Relaxed structures: ReSeTe

Sheets with different numbers of (010) layers were taken from layered ReSeTe, stacked as in the bulk. Indices refer to the conventional cell of the ordered crystal (P-1). Each sheet stands free in vacuum, and its atoms and in-plane lattice relaxed.

ReSeTe (P-1), relaxed in HSE06+D3 (VASP):
{"group": "P-1", "cell": {"a": 6.761, "b": 6.95, "c": 7.048, "alpha": 74.24, "beta": 76.52, "gamma": 61.49}, "sites": [["Re", "2i", 0.0086, 0.3003, 0.0041], ["Re", "2i", 0.4237, 0.3254, 0.012], ["Se", "2i", 0.1023, 0.3864, 0.2772], ["Se", "2i", 0.3493, 0.6548, 0.7587], ["Te", "2i", 0.1545, 0.8634, 0.2016], ["Te", "2i", 0.3876, 0.1075, 0.7751]]}

ReSeTe (P-1), relaxed in rVV10 (our DFT code):
{"group": "P-1", "cell": {"a": 6.944, "b": 7.058, "c": 7.139, "alpha": 73.92, "beta": 61.44, "gamma": 76.14}, "sites": [["Re", "2i", 0.0081, 0.0037, 0.3013], ["Re", "2i", 0.424, 0.0113, 0.325], ["Se", "2i", 0.103, 0.284, 0.3833], ["Se", "2i", 0.3513, 0.7523, 0.6554], ["Te", "2i", 0.152, 0.2091, 0.863], ["Te", "2i", 0.3879, 0.767, 0.1104]]}

ReSeTe (P-1), relaxed in r2SCAN+D3(BJ) (our DFT code):
{"group": "P-1", "cell": {"a": 6.822, "b": 7.012, "c": 7.017, "alpha": 74.32, "beta": 61.46, "gamma": 76.29}, "sites": [["Re", "2i", 0.0079, 0.0037, 0.3011], ["Re", "2i", 0.4242, 0.0115, 0.3246], ["Se", "2i", 0.1027, 0.2797, 0.3858], ["Se", "2i", 0.3518, 0.7562, 0.6526], ["Te", "2i", 0.1521, 0.2057, 0.8651], ["Te", "2i", 0.388, 0.7708, 0.1084]]}

A sheet of ReSeTe (P-1), 1 layer, relaxed in HSE06+D3 (VASP):
12
Lattice="6.7615 0.0024 0 -3.3214 6.1093 0 0 0 16.8214" pbc="T T F"
Se -0.89 3.381 6.539
Se 2.621 3.69 6.785
Te 4.155 0.372 6.893
Te 0.922 0.578 7.052
Re 0.642 4.106 8.327
Re 5.699 1.843 8.442
Re -2.259 4.269 8.379
Re 2.798 2.005 8.495
Te 2.518 5.533 9.769
Te -0.715 5.739 9.928
Se 0.819 2.422 10.036
Se 4.33 2.731 10.282

A sheet of ReSeTe (P-1), 1 layer, relaxed in rVV10 (our DFT code):
12
Lattice="6.9285 -0.0006 0 -3.4063 6.2595 0 0 0 16.8214" pbc="T T F"
Se -0.909 3.473 6.492
Se 2.68 3.775 6.743
Te 4.26 0.388 6.841
Te 0.939 0.589 7.005
Re 0.654 4.21 8.33
Re 5.84 1.89 8.441
Re -2.318 4.369 8.38
Re 2.868 2.049 8.492
Te 2.583 5.67 9.817
Te -0.737 5.871 9.98
Se 0.842 2.484 10.078
Se 4.431 2.786 10.329

A sheet of ReSeTe (P-1), 1 layer, relaxed in r2SCAN+D3(BJ) (our DFT code):
12
Lattice="6.8214 -0.0005 0 -3.3535 6.1652 0 0 0 16.8214" pbc="T T F"
Se -0.894 3.422 6.531
Se 2.638 3.715 6.778
Te 4.193 0.383 6.873
Te 0.927 0.577 7.034
Re 0.644 4.149 8.33
Re 5.751 1.861 8.44
Re -2.283 4.303 8.381
Re 2.823 2.015 8.491
Te 2.541 5.587 9.788
Te -0.725 5.782 9.948
Se 0.83 2.449 10.043
Se 4.362 2.743 10.29

A sheet of ReSeTe (P-1), 2 layers, relaxed in HSE06+D3 (VASP):
24
Lattice="6.7602 0.0023 0 -3.3209 6.1075 0 0 0 23.5445" pbc="T T F"
Se -0.885 3.386 6.516
Se 2.627 3.694 6.762
Te 4.159 0.377 6.867
Te 0.927 0.582 7.026
Re 0.648 4.112 8.303
Re 5.704 1.847 8.416
Re -2.253 4.273 8.357
Re 2.803 2.01 8.47
Te 2.523 5.539 9.744
Te -0.708 5.746 9.901
Se 0.825 2.428 10.012
Se 4.336 2.726 10.255
Se -2.534 4.659 13.29
Se 0.978 4.958 13.533
Te 2.51 1.639 13.643
Te -0.721 1.847 13.801
Re -1 5.376 15.075
Re 2.859 5.541 15.128
Re 4.055 3.113 15.187
Re 1.155 3.274 15.242
Te 4.196 0.696 16.519
Te 0.964 0.901 16.677
Se -0.824 3.691 16.782
Se 2.687 3.999 17.029

A sheet of ReSeTe (P-1), 2 layers, relaxed in rVV10 (our DFT code):
24
Lattice="6.9359 -0.0002 0 -3.4096 6.2638 0 0 0 23.5445" pbc="T T F"
Se -0.912 3.448 6.484
Se 2.68 3.752 6.734
Te 4.261 0.36 6.829
Te 0.937 0.559 6.992
Re 0.653 4.184 8.321
Re 5.844 1.862 8.428
Re -2.323 4.342 8.372
Re 2.867 2.022 8.478
Te 2.583 5.646 9.805
Te -0.739 5.849 9.965
Se 0.84 2.455 10.068
Se 4.433 2.746 10.314
Se -2.587 4.826 13.23
Se 1.006 5.117 13.476
Te 2.586 1.724 13.579
Te -0.737 1.926 13.74
Re -1.021 5.551 15.066
Re 2.938 5.71 15.116
Re 4.169 3.23 15.173
Re 1.193 3.388 15.224
Te 4.318 0.75 16.552
Te 0.995 0.948 16.716
Se -0.834 3.821 16.81
Se 2.758 4.124 17.061

A sheet of ReSeTe (P-1), 2 layers, relaxed in r2SCAN+D3(BJ) (our DFT code):
24
Lattice="6.821 0 0 -3.3529 6.1641 0 0 0 23.5445" pbc="T T F"
Se -0.897 3.401 6.534
Se 2.635 3.696 6.78
Te 4.189 0.362 6.874
Te 0.923 0.554 7.035
Re 0.643 4.128 8.333
Re 5.748 1.839 8.44
Re -2.286 4.281 8.385
Re 2.818 1.994 8.491
Te 2.538 5.567 9.788
Te -0.727 5.763 9.946
Se 0.827 2.427 10.046
Se 4.359 2.712 10.288
Se -2.543 4.74 13.257
Se 0.989 5.025 13.499
Te 2.543 1.689 13.599
Te -0.722 1.885 13.756
Re -1.002 5.458 15.054
Re 2.889 5.613 15.105
Re 4.102 3.171 15.16
Re 1.173 3.325 15.212
Te 4.245 0.734 16.51
Te 0.98 0.926 16.671
Se -0.819 3.757 16.764
Se 2.713 4.051 17.011
